Relaxed structures from a DFT study of Pd on Ti's site in TiO2 (P42/mnm)

They can include metastable forms and reference structures, such as a clean host or a free molecule. Learned potentials proposed many of the starting structures, and made any amorphous part.

A periodic cell (O52PdTi25, charge -4), relaxed in HSE06:
78
Lattice="9.1927 0 -2.9531 0 4.5963 -8.8593 4.5963 9.1927 0" pbc="T T T"
O 8.317 10.048 -10.352
Ti 11.513 11.476 -10.395
Ti 6.91 6.859 -10.349
O 10.084 8.27 -10.33
O 10.099 12.9 -10.326
O 8.174 5.611 -10.074
Ti 4.618 4.624 -8.86
Ti 9.218 4.596 -8.945
O 10.608 5.997 -8.854
O 1.491 6.06 -8.864
O 3.235 7.85 -8.86
Ti 9.208 9.186 -8.87
O 6.014 10.607 -8.861
O 7.799 12.381 -8.863
O 12.381 12.388 -8.864
O 5.921 6.042 -8.821
O 7.751 7.848 -8.822
Ti 4.651 9.169 -8.846
O 10.572 10.584 -8.849
O 5.485 3.717 -7.41
O 3.689 5.476 -7.373
O 8.301 5.507 -7.366
Ti 2.29 6.891 -7.431
Ti 6.957 6.883 -7.381
O 5.493 8.313 -7.384
O 10.097 8.283 -7.385
O 3.721 10.104 -7.377
O 8.32 10.054 -7.381
O 12.895 10.102 -7.424
Ti 6.897 11.492 -7.371
Ti 11.521 11.492 -7.426
O 1.032 3.572 -7.117
O 7.742 3.254 -5.968
O 10.526 10.632 -5.958
O 3.274 3.148 -5.869
Ti 4.584 4.553 -5.905
Ti 9.205 4.595 -5.939
O 6.008 5.999 -5.914
O 10.588 5.982 -5.941
O 3.214 7.798 -5.887
O 7.794 7.781 -5.912
Ti 4.592 9.188 -5.883
Ti 9.217 9.232 -5.914
O 6.059 10.527 -5.86
O 12.767 10.21 -4.71
O 5.501 8.273 -4.459
O 10.113 8.304 -4.453
Ti 2.279 2.294 -4.396
Ti 6.903 2.288 -4.449
O 0.906 3.678 -4.403
O 5.482 3.724 -4.446
O 10.081 3.676 -4.449
O 3.705 5.496 -4.442
O 8.31 5.466 -4.442
Ti 2.303 6.892 -4.435
Ti 6.845 6.899 -4.442
Ti 11.511 6.888 -4.394
O 8.317 10.063 -4.416
O 1.42 1.392 -2.962
O 6.003 1.398 -2.962
O 3.23 3.196 -2.978
O 7.788 3.172 -2.963
Ti 4.596 4.597 -2.952
Ti 9.154 4.607 -2.976
O 6.051 5.929 -3.004
O 10.567 5.929 -2.967
O 7.881 7.737 -3.005
O 12.312 7.719 -2.962
O 3.193 7.783 -2.973
Ti 9.184 9.156 -2.962
Ti 4.586 9.185 -2.878
O 5.629 8.166 -1.755
O 3.703 0.879 -1.5
O 5.485 3.731 -1.474
O 3.718 5.509 -1.497
Ti 6.895 6.918 -1.472
Ti 2.29 2.304 -1.43
Pd 4.606 9.185 -0.011

A periodic cell (O52PdTi25), relaxed in DD-RSH-CAM:
78
Lattice="9.1927 0 -2.9531 0 4.5963 -8.8593 4.5963 9.1927 0" pbc="T T T"
O 8.301 5.497 -10.295
Ti 6.901 6.901 -10.348
O 10.094 8.304 -10.335
O 8.318 10.082 -10.339
Ti 11.5 11.498 -10.317
O 10.091 12.898 -10.332
Pd 0.011 4.595 -8.859
Ti 4.619 4.609 -8.86
Ti 9.196 4.591 -8.856
O 1.412 5.994 -8.86
O 6.012 6.004 -8.857
O 10.612 6.005 -8.855
O 3.186 7.769 -8.862
O 7.796 7.785 -8.859
Ti 4.591 9.183 -8.859
Ti 9.201 9.177 -8.858
O 6.014 10.598 -8.86
O 10.613 10.602 -8.859
O 7.79 12.377 -8.86
O 12.389 12.379 -8.854
O 5.494 3.705 -7.383
O 3.717 5.484 -7.379
O 8.313 5.486 -7.378
Ti 2.303 6.882 -7.369
Ti 6.906 6.896 -7.378
O 5.493 8.299 -7.386
O 10.093 8.302 -7.385
O 3.716 10.077 -7.382
O 8.314 10.08 -7.384
O 12.908 10.079 -7.388
Ti 6.909 11.482 -7.398
Ti 11.497 11.483 -7.373
O 0.91 3.691 -7.342
O 3.201 3.184 -5.906
O 7.795 3.189 -5.907
Ti 4.601 4.587 -5.908
Ti 9.193 4.591 -5.902
O 6.016 6.003 -5.905
O 10.613 6.008 -5.904
O 3.197 7.779 -5.91
O 7.793 7.783 -5.907
Ti 4.605 9.193 -5.91
Ti 9.205 9.198 -5.904
O 6.016 10.598 -5.904
O 10.608 10.601 -5.906
O 12.9 10.095 -4.47
Ti 2.304 2.305 -4.439
Ti 6.903 2.302 -4.411
O 0.902 3.705 -4.425
O 5.496 3.707 -4.427
O 10.095 3.709 -4.43
O 3.715 5.483 -4.43
O 8.317 5.486 -4.427
Ti 2.307 6.889 -4.428
Ti 6.897 6.893 -4.433
Ti 11.51 6.906 -4.446
O 5.498 8.298 -4.434
O 10.093 8.303 -4.432
O 8.316 10.079 -4.429
O 1.42 1.407 -2.958
O 6.019 1.408 -2.952
O 3.197 3.184 -2.953
O 7.796 3.187 -2.952
Ti 4.61 4.601 -2.953
Ti 9.224 4.612 -2.953
O 6.015 6.001 -2.954
O 3.198 7.78 -2.956
O 7.798 7.782 -2.955
O 12.399 7.792 -2.952
Ti 4.616 9.196 -2.956
Ti 9.189 9.18 -2.956
O 10.623 6.016 -2.95
O 3.72 0.887 -1.48
Ti 2.308 2.294 -1.492
O 5.492 3.705 -1.475
O 3.715 5.482 -1.476
Ti 6.913 6.885 -1.466
O 5.509 8.289 -1.517

A periodic cell (O52PdTi25, charge -1, net moment 1 μB), relaxed in DD-RSH-CAM:
78
Lattice="9.1927 0 -2.9531 0 4.5963 -8.8593 4.5963 9.1927 0" pbc="T T T"
Ti 6.885 6.885 -10.357
Ti 11.472 11.466 -10.357
O 8.275 5.506 -10.264
O 10.08 8.299 -10.325
O 8.293 10.067 -10.334
O 10.069 12.886 -10.328
Ti 4.617 4.607 -8.859
Ti 9.193 4.591 -8.895
O 5.995 6.005 -8.856
O 10.613 6.008 -8.865
O 1.522 6.106 -8.858
O 3.235 7.827 -8.86
O 7.779 7.779 -8.852
Ti 9.201 9.182 -8.862
O 6.005 10.614 -8.858
O 7.782 12.388 -8.857
O 12.365 12.364 -8.866
Ti 4.607 9.187 -8.845
O 10.579 10.576 -8.837
O 5.486 3.706 -7.387
O 3.719 5.491 -7.375
O 8.295 5.483 -7.377
Ti 2.311 6.899 -7.386
Ti 6.921 6.896 -7.385
O 5.499 8.31 -7.383
O 10.077 8.293 -7.38
O 3.71 10.078 -7.374
O 8.297 10.073 -7.377
O 12.904 10.089 -7.392
Ti 6.913 11.489 -7.387
Ti 11.506 11.476 -7.401
O 0.915 3.675 -7.311
O 3.201 3.184 -5.902
O 7.773 3.182 -5.916
Ti 4.602 4.588 -5.908
Ti 9.19 4.597 -5.918
O 6.003 6.001 -5.903
O 10.584 5.982 -5.929
O 3.207 7.798 -5.88
O 7.785 7.779 -5.908
Ti 4.598 9.19 -5.892
Ti 9.2 9.2 -5.903
O 6.018 10.6 -5.893
O 10.587 10.595 -5.91
O 12.877 10.106 -4.503
Ti 2.284 2.304 -4.424
Ti 6.886 2.299 -4.437
O 0.886 3.695 -4.423
O 5.494 3.707 -4.435
O 10.083 3.701 -4.438
O 3.713 5.489 -4.433
O 8.292 5.471 -4.431
Ti 2.307 6.894 -4.431
Ti 6.873 6.893 -4.44
Ti 11.477 6.876 -4.435
O 5.498 8.298 -4.434
O 10.071 8.291 -4.437
O 8.305 10.076 -4.424
O 6.009 1.394 -2.954
O 3.212 3.205 -2.972
O 7.786 3.166 -2.956
Ti 9.185 4.592 -2.966
O 6.013 6.002 -2.957
O 10.555 5.953 -2.953
O 12.269 7.674 -2.954
O 7.796 7.776 -2.957
Ti 9.168 9.173 -2.955
O 1.424 1.414 -2.946
Ti 4.589 4.595 -2.947
O 3.177 7.771 -2.949
Ti 4.609 9.196 -2.915
O 3.721 0.894 -1.484
Ti 2.319 2.324 -1.464
O 5.498 3.714 -1.479
O 3.71 5.483 -1.488
Ti 6.901 6.881 -1.467
O 5.516 8.274 -1.548
Pd 4.595 9.19 0

A periodic cell (O52PdTi25, charge -2, net moment 2 μB), relaxed in DD-RSH-CAM:
78
Lattice="9.1927 0 -2.9531 0 4.5963 -8.8593 4.5963 9.1927 0" pbc="T T T"
Ti 11.49 11.473 -10.354
Ti 6.914 6.865 -10.341
O 10.083 8.292 -10.323
O 8.304 10.06 -10.339
O 10.075 12.896 -10.32
O 8.227 5.56 -10.143
Pd 0.002 4.596 -8.859
Ti 4.606 4.618 -8.855
Ti 9.198 4.593 -8.891
O 10.614 6.012 -8.855
O 1.508 6.09 -8.858
O 3.228 7.829 -8.856
Ti 4.612 9.189 -8.855
Ti 9.185 9.194 -8.862
O 6.004 10.624 -8.856
O 7.775 12.394 -8.859
O 12.362 12.373 -8.863
O 5.961 6.032 -8.834
O 7.761 7.814 -8.834
O 10.579 10.588 -8.848
O 5.479 3.715 -7.397
O 3.705 5.488 -7.369
O 8.299 5.495 -7.356
Ti 2.301 6.902 -7.387
Ti 6.917 6.895 -7.377
O 5.493 8.319 -7.386
O 10.084 8.295 -7.378
O 3.71 10.092 -7.376
O 8.307 10.068 -7.378
O 12.901 10.095 -7.415
Ti 6.885 11.511 -7.371
Ti 11.502 11.485 -7.398
O 0.967 3.629 -7.188
O 3.234 3.167 -5.881
O 7.752 3.219 -5.936
Ti 4.597 4.58 -5.9
Ti 9.189 4.596 -5.918
O 6.005 6.004 -5.906
O 10.59 5.991 -5.922
O 3.203 7.798 -5.89
O 7.788 7.785 -5.905
Ti 4.604 9.194 -5.893
Ti 9.201 9.209 -5.912
O 6.042 10.57 -5.875
O 10.559 10.621 -5.931
O 12.827 10.159 -4.624
O 5.494 8.293 -4.455
Ti 2.294 2.303 -4.414
Ti 6.91 2.277 -4.441
O 0.892 3.694 -4.398
O 5.486 3.72 -4.434
O 10.084 3.697 -4.435
O 3.71 5.493 -4.433
O 8.3 5.47 -4.426
Ti 2.303 6.894 -4.429
Ti 6.878 6.895 -4.436
Ti 11.492 6.885 -4.423
O 10.088 8.301 -4.443
O 8.315 10.074 -4.415
O 6.019 1.395 -2.953
O 3.215 3.201 -2.964
O 7.79 3.164 -2.956
Ti 9.181 4.597 -2.957
O 6.033 5.975 -2.978
O 10.564 5.96 -2.955
O 12.285 7.699 -2.953
O 3.179 7.776 -2.957
O 7.832 7.756 -2.978
Ti 9.186 9.169 -2.956
O 1.431 1.415 -2.949
Ti 4.609 4.594 -2.948
Ti 4.599 9.194 -2.92
O 5.567 8.228 -1.669
O 3.718 0.892 -1.492
Ti 2.303 2.315 -1.458
O 5.489 3.728 -1.472
O 3.709 5.497 -1.489
Ti 6.879 6.918 -1.47

A periodic cell (O52PdTi25, charge -3, net moment 1 μB), relaxed in DD-RSH-CAM:
78
Lattice="9.1927 0 -2.9531 0 4.5963 -8.8593 4.5963 9.1927 0" pbc="T T T"
Ti 11.472 11.451 -10.371
Ti 6.908 6.849 -10.346
O 10.075 8.28 -10.317
O 8.297 10.043 -10.339
O 10.069 12.891 -10.318
O 8.201 5.577 -10.107
Ti 4.608 4.622 -8.854
Ti 9.206 4.6 -8.914
O 10.618 6.012 -8.857
O 1.572 6.143 -8.859
O 3.26 7.868 -8.856
Ti 4.635 9.195 -8.85
Ti 9.189 9.187 -8.863
O 6.011 10.629 -8.856
O 7.781 12.391 -8.857
O 12.355 12.369 -8.866
Pd 4.597 13.784 -8.859
O 5.944 6.033 -8.827
O 7.751 7.817 -8.826
O 10.559 10.57 -8.831
O 5.476 3.715 -7.399
O 3.706 5.487 -7.365
O 8.292 5.494 -7.357
Ti 2.319 6.915 -7.404
Ti 6.931 6.895 -7.379
O 5.499 8.326 -7.379
O 10.08 8.285 -7.376
O 3.715 10.095 -7.368
O 8.302 10.06 -7.374
O 12.901 10.1 -7.414
Ti 6.888 11.517 -7.363
Ti 11.512 11.489 -7.421
O 0.988 3.608 -7.154
O 3.248 3.163 -5.875
O 7.739 3.219 -5.948
Ti 4.595 4.566 -5.897
Ti 9.194 4.596 -5.93
O 6.004 6.002 -5.905
O 10.576 5.974 -5.94
O 3.214 7.807 -5.871
O 7.786 7.777 -5.907
Ti 4.6 9.192 -5.884
Ti 9.203 9.218 -5.916
O 6.052 10.562 -5.864
O 10.543 10.618 -5.937
O 12.804 10.172 -4.659
Ti 6.91 2.267 -4.456
O 5.499 8.287 -4.456
Ti 2.281 2.295 -4.398
O 0.89 3.682 -4.399
O 5.488 3.722 -4.438
O 10.076 3.684 -4.445
O 3.711 5.497 -4.437
O 8.292 5.455 -4.434
Ti 2.304 6.892 -4.431
Ti 6.862 6.89 -4.441
Ti 11.473 6.866 -4.413
O 10.084 8.294 -4.447
O 8.314 10.066 -4.414
O 6.011 1.389 -2.956
O 3.232 3.211 -2.98
O 7.78 3.152 -2.957
Ti 9.157 4.587 -2.962
O 10.53 5.914 -2.957
O 6.041 5.964 -2.986
O 12.218 7.638 -2.955
O 7.847 7.747 -2.986
O 3.173 7.769 -2.956
Ti 9.178 9.159 -2.96
O 1.435 1.412 -2.947
Ti 4.601 4.591 -2.95
Ti 4.593 9.186 -2.899
O 5.589 8.204 -1.705
O 3.72 0.89 -1.495
O 5.494 3.737 -1.474
O 3.716 5.5 -1.496
Ti 6.878 6.925 -1.474
Ti 2.316 2.333 -1.444

A periodic cell (O52PdTi25, charge -4), relaxed in DD-RSH-CAM:
78
Lattice="9.1927 0 -2.9531 0 4.5963 -8.8593 4.5963 9.1927 0" pbc="T T T"
O 8.317 10.045 -10.35
Ti 11.509 11.474 -10.392
Ti 6.915 6.854 -10.346
O 10.079 8.277 -10.326
O 10.088 12.904 -10.327
O 8.167 5.618 -10.053
Ti 4.615 4.624 -8.856
Ti 9.213 4.598 -8.948
O 10.612 6.003 -8.852
O 1.512 6.08 -8.863
O 3.242 7.851 -8.859
Ti 9.202 9.189 -8.866
O 6.017 10.607 -8.861
O 7.796 12.379 -8.863
O 12.374 12.381 -8.865
O 5.925 6.045 -8.819
O 7.747 7.846 -8.817
Ti 4.647 9.175 -8.848
O 10.569 10.582 -8.85
O 5.482 3.719 -7.409
O 3.696 5.473 -7.371
O 8.303 5.506 -7.361
Ti 2.294 6.895 -7.425
Ti 6.951 6.882 -7.377
O 5.492 8.32 -7.385
O 10.092 8.287 -7.384
O 3.723 10.099 -7.377
O 8.318 10.056 -7.38
O 12.901 10.099 -7.429
Ti 6.889 11.502 -7.368
Ti 11.521 11.488 -7.431
O 1.039 3.565 -7.092
O 7.736 3.25 -5.973
O 10.525 10.636 -5.962
O 3.275 3.144 -5.865
Ti 4.587 4.55 -5.905
Ti 9.2 4.596 -5.938
O 6.011 5.999 -5.912
O 10.588 5.981 -5.944
O 3.214 7.799 -5.883
O 7.79 7.781 -5.913
Ti 4.598 9.186 -5.884
Ti 9.215 9.234 -5.916
O 6.065 10.53 -5.855
O 12.76 10.217 -4.735
Ti 6.911 2.278 -4.453
O 5.499 8.274 -4.464
O 10.106 8.307 -4.456
Ti 2.28 2.297 -4.392
O 0.901 3.681 -4.397
O 5.483 3.723 -4.447
O 10.079 3.68 -4.448
O 3.71 5.492 -4.443
O 8.31 5.46 -4.441
Ti 2.303 6.892 -4.435
Ti 6.851 6.9 -4.446
Ti 11.507 6.884 -4.4
O 8.321 10.06 -4.417
O 1.428 1.399 -2.96
O 6.005 1.4 -2.963
O 3.232 3.198 -2.977
O 7.784 3.172 -2.964
Ti 4.601 4.594 -2.955
Ti 9.157 4.603 -2.976
O 6.055 5.932 -3.009
O 10.56 5.929 -2.967
O 7.878 7.734 -3.007
O 12.291 7.699 -2.964
O 3.19 7.777 -2.974
Ti 9.188 9.156 -2.966
Ti 4.59 9.183 -2.874
O 5.637 8.158 -1.776
O 3.714 0.876 -1.499
O 5.485 3.735 -1.475
O 3.723 5.503 -1.501
Ti 6.89 6.923 -1.475
Ti 2.294 2.306 -1.433
Pd 4.606 9.185 -0.011
